Relaxed structures: CaLa2SnN

In CaLa2SnN, one Sn atom in 6 was replaced by Ti, Mn or As. All runs used one cell of 30 atoms, in which the atoms and the lattice relaxed.

Ti substituting for Sn in CaLa2SnN (P2/m), 1 in 6, spin-polarized, relaxed in r2SCAN:
{"group": "C2/m", "cell": {"a": 14.228, "b": 10.232, "c": 11.135, "beta": 106.79}, "sites": [["Ca", "4g", 0, 0.2394, 0], ["Ca", "8j", 0.1678, 0.2624, 0.6666], ["La", "4e", 0.25, 0.25, 0], ["La", "4i", 0.0799, 0.5, 0.8395], ["La", "4i", 0.0855, 0, 0.8205], ["La", "4i", 0.2423, 0, 0.5082], ["La", "8j", 0.0816, 0.2479, 0.3377], ["N", "4f", 0.25, 0.25, 0.5], ["N", "8j", 0.0844, 0.2524, 0.8362], ["Sn", "2d", 0, 0.5, 0.5], ["Sn", "4i", 0.1654, 0.5, 0.1657], ["Sn", "4i", 0.1668, 0, 0.165], ["Ti", "2c", 0, 0, 0.5]]}

Ti substituting for Sn in CaLa2SnN (P2/m), 1 in 6, spin-polarized, relaxed in PBEsol:
{"group": "C2/m", "cell": {"a": 14.052, "b": 10.09, "c": 10.991, "beta": 106.69}, "sites": [["Ca", "4g", 0, 0.2426, 0], ["Ca", "8j", 0.1697, 0.2584, 0.6684], ["La", "4e", 0.25, 0.25, 0], ["La", "4i", 0.0803, 0.5, 0.8368], ["La", "4i", 0.0853, 0, 0.8239], ["La", "4i", 0.2456, 0, 0.5065], ["La", "8j", 0.081, 0.2459, 0.338], ["N", "4f", 0.25, 0.25, 0.5], ["N", "8j", 0.0846, 0.2519, 0.836], ["Sn", "2d", 0, 0.5, 0.5], ["Sn", "4i", 0.165, 0.5, 0.1661], ["Sn", "4i", 0.1664, 0, 0.1649], ["Ti", "2c", 0, 0, 0.5]]}

Ti substituting for Sn in CaLa2SnN (P2/m), 1 in 6, spin-polarized, relaxed in HSE06:
{"group": "C2/m", "cell": {"a": 14.208, "b": 10.232, "c": 11.116, "beta": 106.72}, "sites": [["Ca", "4g", 0, 0.2362, 0], ["Ca", "8j", 0.1659, 0.2655, 0.6653], ["La", "4e", 0.25, 0.25, 0], ["La", "4i", 0.0806, 0.5, 0.8436], ["La", "4i", 0.0855, 0, 0.8182], ["La", "4i", 0.2385, 0, 0.5077], ["La", "8j", 0.0834, 0.2538, 0.3347], ["N", "4f", 0.25, 0.25, 0.5], ["N", "8j", 0.0837, 0.2524, 0.8358], ["Sn", "2d", 0, 0.5, 0.5], ["Sn", "4i", 0.1661, 0.5, 0.166], ["Sn", "4i", 0.1664, 0, 0.1654], ["Ti", "2c", 0, 0, 0.5]]}

Mn substituting for Sn in CaLa2SnN (P2/m), 1 in 6, spin-polarized, relaxed in r2SCAN:
{"group": "C2/m", "cell": {"a": 14.218, "b": 10.2, "c": 11.135, "beta": 106.77}, "sites": [["Ca", "4g", 0, 0.2421, 0], ["Ca", "8j", 0.1686, 0.2581, 0.6677], ["La", "4e", 0.25, 0.25, 0], ["La", "4i", 0.0803, 0.5, 0.8373], ["La", "4i", 0.0854, 0, 0.8241], ["La", "4i", 0.2455, 0, 0.5066], ["La", "8j", 0.0816, 0.2473, 0.3372], ["Mn", "2c", 0, 0, 0.5], ["N", "4f", 0.25, 0.25, 0.5], ["N", "8j", 0.0843, 0.2513, 0.8352], ["Sn", "2d", 0, 0.5, 0.5], ["Sn", "4i", 0.1651, 0.5, 0.1657], ["Sn", "4i", 0.1663, 0, 0.1658]]}

Mn substituting for Sn in CaLa2SnN (P2/m), 1 in 6, spin-polarized, relaxed in PBEsol:
{"group": "C2/m", "cell": {"a": 14.016, "b": 10.07, "c": 10.973, "beta": 106.6}, "sites": [["Ca", "4g", 0, 0.24, 0], ["Ca", "8j", 0.1699, 0.261, 0.6685], ["La", "4e", 0.25, 0.25, 0], ["La", "4i", 0.0797, 0.5, 0.8381], ["La", "4i", 0.0855, 0, 0.8212], ["La", "4i", 0.2431, 0, 0.5078], ["La", "8j", 0.0807, 0.2462, 0.3383], ["Mn", "2c", 0, 0, 0.5], ["N", "4f", 0.25, 0.25, 0.5], ["N", "8j", 0.0844, 0.2514, 0.8349], ["Sn", "2d", 0, 0.5, 0.5], ["Sn", "4i", 0.1651, 0.5, 0.1663], ["Sn", "4i", 0.1655, 0, 0.1655]]}

Mn substituting for Sn in CaLa2SnN (P2/m), 1 in 6, spin-polarized, relaxed in HSE06:
{"group": "C2/m", "cell": {"a": 14.207, "b": 10.205, "c": 11.119, "beta": 106.72}, "sites": [["Ca", "4g", 0, 0.2469, 0], ["Ca", "8j", 0.1674, 0.2533, 0.6671], ["La", "4e", 0.25, 0.25, 0], ["La", "4i", 0.0821, 0.5, 0.8353], ["La", "4i", 0.0847, 0, 0.83], ["La", "4i", 0.2486, 0, 0.503], ["La", "8j", 0.0826, 0.2487, 0.3351], ["Mn", "2c", 0, 0, 0.5], ["N", "4f", 0.25, 0.25, 0.5], ["N", "8j", 0.084, 0.251, 0.8352], ["Sn", "2d", 0, 0.5, 0.5], ["Sn", "4i", 0.1657, 0.5, 0.166], ["Sn", "4i", 0.1666, 0, 0.1664]]}

As substituting for Sn in CaLa2SnN (P2/m), 1 in 6, relaxed in r2SCAN:
{"group": "C2/m", "cell": {"a": 14.173, "b": 10.114, "c": 11.082, "beta": 106.57}, "sites": [["As", "2c", 0, 0, 0.5], ["Ca", "4g", 0, 0.23, 0], ["Ca", "8j", 0.1729, 0.275, 0.6708], ["La", "4e", 0.25, 0.25, 0], ["La", "4i", 0.0765, 0.5, 0.8453], ["La", "4i", 0.0887, 0, 0.8125], ["La", "4i", 0.238, 0, 0.515], ["La", "8j", 0.0797, 0.2472, 0.3394], ["N", "4f", 0.25, 0.25, 0.5], ["N", "8j", 0.0838, 0.2495, 0.8314], ["Sn", "2d", 0, 0.5, 0.5], ["Sn", "4i", 0.1645, 0, 0.1651], ["Sn", "4i", 0.1662, 0.5, 0.1682]]}

As substituting for Sn in CaLa2SnN (P2/m), 1 in 6, relaxed in PBEsol:
{"group": "C2/m", "cell": {"a": 13.981, "b": 10.023, "c": 10.929, "beta": 106.59}, "sites": [["As", "2c", 0, 0, 0.5], ["Ca", "4g", 0, 0.2373, 0], ["Ca", "8j", 0.1725, 0.2673, 0.6707], ["La", "4e", 0.25, 0.25, 0], ["La", "4i", 0.079, 0.5, 0.8405], ["La", "4i", 0.0865, 0, 0.8176], ["La", "4i", 0.2408, 0, 0.5099], ["La", "8j", 0.0797, 0.2452, 0.3396], ["N", "4f", 0.25, 0.25, 0.5], ["N", "8j", 0.0836, 0.2494, 0.8318], ["Sn", "2d", 0, 0.5, 0.5], ["Sn", "4i", 0.1648, 0, 0.1647], ["Sn", "4i", 0.1658, 0.5, 0.1683]]}

As substituting for Sn in CaLa2SnN (P2/m), 1 in 6, relaxed in HSE06:
{"group": "C2/m", "cell": {"a": 14.155, "b": 10.094, "c": 11.066, "beta": 106.45}, "sites": [["As", "2c", 0, 0, 0.5], ["Ca", "4g", 0, 0.2279, 0], ["Ca", "8j", 0.1727, 0.2772, 0.6706], ["La", "4e", 0.25, 0.25, 0], ["La", "4i", 0.0755, 0.5, 0.847], ["La", "4i", 0.0896, 0, 0.8108], ["La", "4i", 0.2373, 0, 0.5169], ["La", "8j", 0.0798, 0.2477, 0.3391], ["N", "4f", 0.25, 0.25, 0.5], ["N", "8j", 0.0838, 0.2497, 0.8314], ["Sn", "2d", 0, 0.5, 0.5], ["Sn", "4i", 0.1644, 0, 0.1652], ["Sn", "4i", 0.1662, 0.5, 0.168]]}
